Sc6IrTeSe (P-62c)

Sc6IrTeSe was derived from Sc6IrTe2 (P-62m) by replacing 50% of the Te by Se in an ordered pattern.

r2SCAN: meta-GGA DFT (VASP), gave the structure
PBEsol: plane-wave DFT (ABINIT), relaxed for itself
PET-OMAD-S: machine-learned potential, relaxed for itself
rVV10: plane-wave DFT (VASP), at the r2SCAN geometry

Computing times, on virtual CPUs of a shared Intel Xeon server
Method | k-points | One run
r2SCAN (VASP) | 5×5×5 | not given
PBEsol (ABINIT) | 5×5×5 | 8.6 min on 12 CPUs
rVV10 (VASP) | 5×5×5 | not given
SCAN (VASP) | 5×5×5 | not given
PET-OMAD-S | n/a | under 1 s on 1 CPU
One run is the wall time to compute the 18-atom cell from scratch, at fixed geometry with those k-points, plus any analysis of its bands, orbitals and charges, which differs between methods.

The density of states is a broadened average over interpolated bands, and can be 20% or more from the value at the Fermi level itself.

data_Sc6IrTeSe
_symmetry_space_group_name_H-M 'P-62c'
_symmetry_Int_Tables_number 190
_cell_length_a 7.621
_cell_length_b 7.621
_cell_length_c 7.599
_cell_angle_alpha 90
_cell_angle_beta 90
_cell_angle_gamma 120
loop_
_atom_site_label
_atom_site_fract_x
_atom_site_fract_y
_atom_site_fract_z
Sc1 0 0.6082 0
Sc2 0.2495 0.0073 0.25
Se1 0.6667 0.3333 0.25
Te1 0.3333 0.6667 0.25
Ir1 0 0 0

Formation energy (eV/atom): r2SCAN gives −0.982, PBEsol gives −0.918, PET-OMAD-S gives −0.926
Volume per atom (Å³): r2SCAN gives 21.23, PBEsol gives 20.45, PET-OMAD-S gives 20.44
Density of states within 0.4 eV of E_F (states/eV per atom): r2SCAN gives 0.95, PBEsol gives 1.02, rVV10 gives 1.05

It has no band gap in r2SCAN, and the states at the Fermi level are mainly Sc d. r2SCAN in the program GPAW has no result, as it didn't converge within the allowed steps.

At 0 K, PET-OMAD-S finds a vibration that is very soft or unstable. Its r2SCAN energy of mixing from Sc6IrTe2 and Sc6IrSe2 in the P-62m structure is +10 meV/atom.